Trigonal InScSeTe2 from first principles

InScSeTe2 was built from BiSbSeTe2 (R-3m; itself made from Sb2SeTe2 by substitution) by replacing Sb by Sc, then replacing Bi by In.

The DFT code relaxed the cell in r2SCAN+rVV10, with the DFT code's soft PAW datasets, plane waves to 500 eV, Gaussian smearing of 0.1 eV. That geometry also served for the hybrid HSE06 and r2SCAN+rVV10+SOC. A copy was also relaxed with rVV10.

Computing times, on virtual CPUs of a shared AMD EPYC server
Method | k-points | One run
r2SCAN+rVV10 | 9×9×9 | 1.8 min on 2 CPUs
rVV10 | 9×9×9 | 76 s on 2 CPUs
r2SCAN+rVV10+SOC | 9×9×9 | 89 s on 8 CPUs
HSE06 | 5×5×5 | 48 s on 8 CPUs
One run is the wall time to compute the 10-atom cell from scratch, at fixed geometry with those k-points, plus any analysis of its bands, orbitals and charges, which differs between methods.

A machine-learned potential finds that this structure, once disturbed, distorts and gains at least 9 meV per atom. The density of states is a broadened average over interpolated bands, and can be 20% or more from the value at the Fermi level itself.

The crystal is trigonal (R-3m). Its primitive cell in POSCAR format:
InScSeTe2
1.0
2.0428 3.5382 0
-2.0428 3.5382 0
0 -2.3588 20.014
Se Sc Te In
2 2 4 2
Direct
0.2483 0.2483 0.745
0.7517 0.7517 0.255
0.4465 0.4465 0.3394
0.5535 0.5535 0.6606
0.1391 0.1391 0.4174
0.3616 0.3616 0.0847
0.6384 0.6384 0.9153
0.8609 0.8609 0.5826
0.054 0.054 0.1621
0.946 0.946 0.8379

At 0 K, r2SCAN+rVV10 finds it unstable, with imaginary vibration at the zone centre (down to 27i cm⁻¹).

Band gap (eV): r2SCAN+rVV10 gives 0.45, HSE06 gives 0.68, rVV10 gives 0.00, r2SCAN+rVV10+SOC gives 0.24
Formation energy (eV/atom): r2SCAN+rVV10 gives −0.973, rVV10 gives −0.761
Volume per atom (Å³): r2SCAN+rVV10 gives 28.93, rVV10 gives 29.80
Density of states at E_F (states/eV per atom): rVV10 gives 0.20
Highest phonon at Γ (cm⁻¹): r2SCAN+rVV10 gives 255, rVV10 gives 221

In r2SCAN+rVV10 the valence edge is mainly Te p; the conduction edge is mainly In s and Te p.